Relaxed structures: Cs5H4Br

Films of Cs5H4Br were cut with (010), (100) or (110) faces. Each has the bulk's composition, and bare surfaces. Indices refer to the conventional cell of the ordered crystal (C2/m). The in-plane lattice was held at the bulk's, and all atoms relaxed.

Cs5H4Br (C2/m), relaxed in r2SCAN+D3(BJ):
{"group": "C2/m", "cell": {"a": 15.297, "b": 4.617, "c": 11.412, "beta": 119.23}, "sites": [["Br", "2c", 0, 0, 0.5], ["Cs", "2a", 0, 0, 0], ["Cs", "4i", 0.1144, 0.5, 0.3819], ["Cs", "4i", 0.2077, 0, 0.8209], ["H", "4i", 0.0937, 0.5, 0.8999], ["H", "4i", 0.2027, 0, 0.2873]]}

The (010) surface of Cs5H4Br (C2/m), 9.1 Å film, relaxed in HSE06:
40
Lattice="14.155 -0.0021 0 -3.2963 11.1167 0 0 0 19.8509" pbc="T T F"
Br 7.078 -0.001 6.05
Cs 11.782 3.047 6.444
Cs -0.923 8.068 6.444
Cs 5.429 5.557 6.48
Cs 3.694 1.239 6.611
Cs 7.165 9.875 6.611
H 8.545 4.615 6.748
H 2.313 6.5 6.748
H 0.679 2.158 6.882
H 10.179 8.957 6.882
H 11.021 1.04 8.542
H 4.701 3.376 8.471
H 6.158 7.738 8.471
H -0.162 10.075 8.542
Cs 7.891 2.402 8.57
Cs 2.967 8.712 8.57
Cs 1.67 4.379 8.728
Br -1.648 5.558 8.701
Cs 9.188 6.736 8.728
Cs 0 0 8.879
Cs 5.429 5.557 10.972
Cs 3.759 1.179 11.122
Cs 7.1 9.936 11.122
Br 7.078 -0.001 11.15
Cs 11.693 3.153 11.281
H 8.564 4.515 11.309
H 2.295 6.599 11.309
Cs -0.834 7.962 11.281
H 0.728 2.181 11.38
H 10.13 8.934 11.38
H 4.75 3.4 12.969
H 6.109 7.715 12.969
H 11.039 0.94 13.103
H -0.18 10.174 13.103
Cs 1.736 4.318 13.24
Cs 9.123 6.797 13.24
Cs 0 0 13.37
Cs 7.802 2.508 13.406
Cs 3.056 8.606 13.406
Br -1.648 5.558 13.801

The (010) surface of Cs5H4Br (C2/m), 9.1 Å film, relaxed in PBEsol:
40
Lattice="13.8067 0 0 -3.2136 10.8646 0 0 0 19.8509" pbc="T T F"
Br 6.903 0 6.154
Cs 11.46 2.987 6.493
Cs 5.297 5.432 6.54
Cs -0.867 7.878 6.493
Cs 3.592 1.214 6.678
Cs 7.001 9.651 6.678
H 8.369 4.53 6.804
H 2.224 6.335 6.804
H 0.645 2.112 6.963
H 9.949 8.753 6.963
H 4.603 3.297 8.507
H 5.99 7.567 8.507
H 10.744 1.018 8.595
Cs 7.709 2.367 8.627
Cs 2.884 8.497 8.627
H -0.151 9.847 8.595
Br -1.607 5.432 8.718
Cs 1.64 4.264 8.798
Cs 8.953 6.601 8.798
Cs 0 0 8.936
Cs 5.297 5.432 10.915
Br 6.903 0 11.132
Cs 3.656 1.168 11.053
Cs 6.937 9.696 11.053
Cs 11.394 3.065 11.224
Cs -0.801 7.8 11.224
H 0.693 2.135 11.344
H 8.359 4.414 11.256
H 2.234 6.45 11.256
H 9.9 8.729 11.344
H 4.652 3.32 12.888
H 5.941 7.544 12.888
H 10.734 0.903 13.047
H -0.141 9.962 13.047
Cs 1.704 4.218 13.173
Cs 8.889 6.646 13.173
Cs 0 0 13.311
Cs 7.644 2.446 13.358
Cs 2.95 8.419 13.358
Br -1.607 5.432 13.697

The (010) surface of Cs5H4Br (C2/m), 9.1 Å film, relaxed in r2SCAN:
40
Lattice="14.0624 0.0016 0 -3.2718 11.0467 0 0 0 19.8509" pbc="T T F"
Br 7.031 0.001 6.093
Cs 11.664 3.044 6.427
Cs -0.873 8.005 6.427
Cs 5.395 5.524 6.472
Cs 3.658 1.235 6.614
Cs 7.133 9.813 6.614
H 8.525 4.614 6.72
H 2.265 6.434 6.72
H 0.655 2.143 6.886
H 10.136 8.906 6.886
H 4.691 3.351 8.498
H 6.1 7.697 8.498
H 10.939 1.039 8.585
Cs 7.861 2.42 8.61
Cs 2.93 8.628 8.61
H -0.149 10.009 8.585
Br -1.636 5.523 8.713
Cs 1.667 4.33 8.783
Cs 9.123 6.718 8.783
Cs 0 0 8.922
Cs 5.395 5.524 10.929
Br 7.031 0.001 11.138
Cs 3.728 1.194 11.068
Cs 7.062 9.854 11.068
Cs 11.597 3.106 11.24
Cs -0.806 7.943 11.24
H 8.518 4.486 11.266
H 2.272 6.562 11.266
H 0.705 2.173 11.353
H 10.086 8.875 11.353
H 4.741 3.382 12.965
H 6.05 7.667 12.965
H 10.932 0.912 13.131
H -0.142 10.137 13.131
Cs 1.738 4.289 13.237
Cs 9.053 6.76 13.237
Cs 0 0 13.379
Cs 7.794 2.482 13.423
Cs 2.997 8.566 13.423
Br -1.636 5.523 13.758

The (010) surface of Cs5H4Br (C2/m), 9.1 Å film, relaxed in r2SCAN+D3(BJ):
40
Lattice="13.9214 0.0089 0 -3.2333 10.9535 0 0 0 19.8509" pbc="T T F"
Br 6.961 0.004 6.105
Cs 11.516 3.034 6.417
Cs -0.828 7.929 6.417
Cs 5.344 5.481 6.466
Cs 3.608 1.232 6.615
Cs 7.081 9.731 6.615
H 8.46 4.587 6.709
H 2.228 6.375 6.709
H 0.633 2.131 6.884
H 10.056 8.832 6.884
H 4.655 3.326 8.504
H 6.034 7.636 8.504
H 10.824 1.034 8.595
Cs 7.791 2.418 8.626
Cs 2.897 8.545 8.626
H -0.136 9.928 8.595
Br -1.617 5.477 8.72
Cs 1.66 4.288 8.799
Cs 9.028 6.675 8.799
Cs 0 0 8.926
Cs 5.344 5.481 10.925
Br 6.961 0.004 11.131
Cs 3.684 1.194 11.052
Cs 7.004 9.769 11.052
Cs 11.475 3.072 11.225
Cs -0.787 7.89 11.225
H 0.69 2.155 11.347
H 8.441 4.456 11.255
H 2.247 6.506 11.255
H 9.999 8.807 11.347
H 4.711 3.351 12.966
H 5.977 7.612 12.966
H 10.805 0.903 13.142
H -0.117 10.059 13.142
Cs 1.737 4.249 13.236
Cs 8.952 6.713 13.236
Cs 0 0 13.385
Cs 7.749 2.456 13.433
Cs 2.939 8.506 13.433
Br -1.617 5.477 13.746

The (100) surface of Cs5H4Br (C2/m), 13.2 Å film, relaxed in HSE06:
20
Lattice="4.6758 0 0 0 11.5951 0 0 0 25.1236" pbc="T T F"
Cs 2.338 9.592 6.713
H 2.338 6.632 7.041
Cs 0 4.77 7.581
Br 2.338 1.968 8.488
H 0 9.362 8.465
Cs 2.338 7.605 9.936
Cs 0 11.59 10.518
H 0 5.707 10.76
Cs 2.338 3.791 11.67
H 2.338 9.832 12.102
H 0 1.977 13.021
Cs 0 8.018 13.454
H 2.338 6.102 14.363
Cs 2.338 0.219 14.606
Cs 0 4.204 15.187
Br 0 9.841 16.635
H 2.338 2.447 16.658
Cs 2.338 7.039 17.543
H 0 5.178 18.083
Cs 0 2.217 18.41

The (100) surface of Cs5H4Br (C2/m), 13.2 Å film, relaxed in PBEsol:
20
Lattice="4.5673 0 0 0 11.3299 0 0 0 25.1236" pbc="T T F"
Cs 2.284 9.427 6.902
H 2.284 6.514 7.198
Cs 0 4.686 7.738
Br 2.284 1.9 8.57
H 0 9.09 8.621
Cs 2.284 7.41 10.041
Cs 0 11.326 10.585
H 0 5.551 10.857
Cs 2.284 3.675 11.716
H 2.284 9.637 12.089
H 0 1.902 13.035
Cs 0 7.864 13.407
H 2.284 5.988 14.267
Cs 2.284 0.213 14.538
Cs 0 4.13 15.083
H 2.284 2.45 16.502
Br 0 9.64 16.553
Cs 2.284 6.853 17.386
H 0 5.025 17.925
Cs 0 2.112 18.222

The (100) surface of Cs5H4Br (C2/m), 13.2 Å film, relaxed in r2SCAN:
20
Lattice="4.6612 0 0 0 11.521 0 0 0 25.1236" pbc="T T F"
Cs 2.331 9.619 6.829
H 2.331 6.612 7.073
Cs 0 4.745 7.632
Br 2.331 1.906 8.478
H 0 9.248 8.582
Cs 2.331 7.513 9.989
Cs 0 0.002 10.558
H 0 5.614 10.829
Cs 2.331 3.723 11.709
H 2.331 9.801 12.075
H 0 1.933 13.048
Cs 0 8.01 13.414
H 2.331 6.12 14.295
Cs 2.331 0.211 14.566
Cs 0 4.22 15.135
H 2.331 2.486 16.542
Br 0 9.828 16.646
Cs 2.331 6.988 17.491
H 0 5.122 18.051
Cs 0 2.114 18.295

The (100) surface of Cs5H4Br (C2/m), 13.2 Å film, relaxed in r2SCAN+D3(BJ):
20
Lattice="4.6114 0 0 0 11.4208 0 0 0 25.1236" pbc="T T F"
Cs 2.306 9.61 6.841
H 2.306 6.599 7.06
Cs 0 4.735 7.64
Br 2.306 1.897 8.485
H 0 9.196 8.594
Cs 2.306 7.474 9.975
Cs 0 0.011 10.584
H 0 5.587 10.835
Cs 2.306 3.708 11.724
H 2.306 9.716 12.071
H 0 1.916 13.052
Cs 0 7.924 13.4
H 2.306 6.045 14.289
Cs 2.306 0.2 14.54
Cs 0 4.158 15.148
H 2.306 2.436 16.529
Br 0 9.735 16.638
Cs 2.306 6.897 17.484
H 0 5.033 18.063
Cs 0 2.022 18.283

The (110) surface of Cs5H4Br (C2/m), 13.0 Å film, relaxed in HSE06:
30
Lattice="8.1134 -0.0077 0 -2.6951 10.2589 0 0 0 25.1321" pbc="T T F"
Cs 0.756 4.365 6.425
H 4.244 9.202 7.086
Br 4.012 4.404 7.639
Cs 5.565 1.298 7.655
H 0.205 6.776 7.707
Cs -1.254 9.31 8.168
H -0.006 2.546 8.763
Cs 2.816 7.495 9.016
Cs -1.234 5.42 9.905
H 4.035 0.08 9.998
Cs 2.426 2.902 10.71
H 5.488 8.135 10.888
Cs 6.811 0.565 11.719
H 1.403 5.932 11.791
Br 5.406 3.696 12.566
Cs 0.002 8.829 12.566
H 1.296 1.467 13.341
Cs 4.002 6.826 13.413
H 2.63 9.516 14.244
Cs 0.274 4.497 14.422
H -1.336 7.319 15.134
Cs 3.933 1.979 15.227
Cs 5.301 10.155 16.116
H 2.705 4.853 16.369
Cs 1.258 8.348 16.964
H 2.494 0.623 17.425
Br 6.801 2.987 17.493
Cs 5.247 6.094 17.477
H 3.874 8.448 18.046
Cs 1.943 3.033 18.707

The (110) surface of Cs5H4Br (C2/m), 13.0 Å film, relaxed in PBEsol:
30
Lattice="7.9233 0 0 -2.6226 10.0135 0 0 0 25.1321" pbc="T T F"
Cs 0.722 4.224 6.544
H 4.153 8.936 7.201
Cs 5.399 1.231 7.773
Br 3.92 4.308 7.757
H 0.216 6.611 7.789
Cs -1.212 9.1 8.282
H -0.02 2.426 8.86
Cs 2.744 7.307 9.14
Cs -1.202 5.292 9.946
H 3.943 0.074 10.092
Cs 2.359 2.834 10.759
H 5.375 7.932 10.919
Cs 6.658 0.548 11.718
H 1.377 5.787 11.79
Br 5.283 3.613 12.566
Cs 0.01 8.62 12.566
H 1.266 1.439 13.342
Cs 3.908 6.678 13.414
H 2.568 9.308 14.213
Cs 0.284 4.392 14.373
H -1.3 7.152 15.04
Cs 3.845 1.934 15.186
Cs 5.2 9.932 15.993
H 2.663 4.8 16.272
Cs 1.232 8.14 16.85
H 2.427 0.615 17.343
Br 6.647 2.918 17.375
Cs 5.167 5.995 17.359
H 3.791 8.303 17.931
Cs 1.921 3.002 18.588

The (110) surface of Cs5H4Br (C2/m), 13.0 Å film, relaxed in r2SCAN:
30
Lattice="8.0658 -0.0075 0 -2.6792 10.1917 0 0 0 25.1321" pbc="T T F"
Cs 0.705 4.308 6.452
H 4.232 9.109 7.098
Cs 5.476 1.242 7.681
Br 3.985 4.375 7.673
H 0.22 6.753 7.71
Cs -1.234 9.294 8.23
H -0.031 2.446 8.821
Cs 2.803 7.435 9.095
Cs -1.24 5.403 9.903
H 4.004 0.08 10.056
Cs 2.396 2.895 10.736
H 5.462 8.066 10.903
Cs 6.787 0.563 11.666
H 1.4 5.885 11.769
Br 5.375 3.672 12.566
Cs 0.002 8.771 12.566
H 1.283 1.465 13.363
Cs 3.962 6.78 13.466
H 2.609 9.469 14.229
Cs 0.287 4.455 14.396
H -1.321 7.271 15.076
Cs 3.923 1.948 15.229
Cs 5.267 10.1 16.037
H 2.714 4.905 16.311
Cs 1.239 8.248 16.902
H 2.463 0.598 17.422
Br 6.765 2.968 17.459
Cs 5.273 6.101 17.452
H 3.838 8.426 18.035
Cs 1.978 3.043 18.68

The (110) surface of Cs5H4Br (C2/m), 13.0 Å film, relaxed in r2SCAN+D3(BJ):
30
Lattice="7.9949 -0.0001 0 -2.6464 10.0911 0 0 0 25.1321" pbc="T T F"
Cs 0.663 4.267 6.446
H 4.199 8.976 7.055
Cs 5.403 1.192 7.669
Br 3.941 4.323 7.678
H 0.221 6.702 7.718
Cs -1.229 9.232 8.239
H -0.041 2.39 8.813
Cs 2.785 7.361 9.115
Cs -1.223 5.344 9.901
H 3.972 0.08 10.072
Cs 2.365 2.864 10.738
H 5.422 7.99 10.9
Cs 6.727 0.556 11.668
H 1.394 5.826 11.767
Br 5.331 3.641 12.566
Cs 0.01 8.687 12.566
H 1.273 1.456 13.366
Cs 3.934 6.726 13.464
H 2.593 9.383 14.232
Cs 0.302 4.418 14.394
H -1.305 7.202 15.06
Cs 3.89 1.938 15.231
Cs 5.23 10.012 16.017
H 2.707 4.892 16.319
Cs 1.249 8.142 16.893
H 2.446 0.58 17.414
Br 6.72 2.959 17.454
Cs 5.258 6.09 17.463
H 3.816 8.397 18.077
Cs 2.004 3.016 18.686
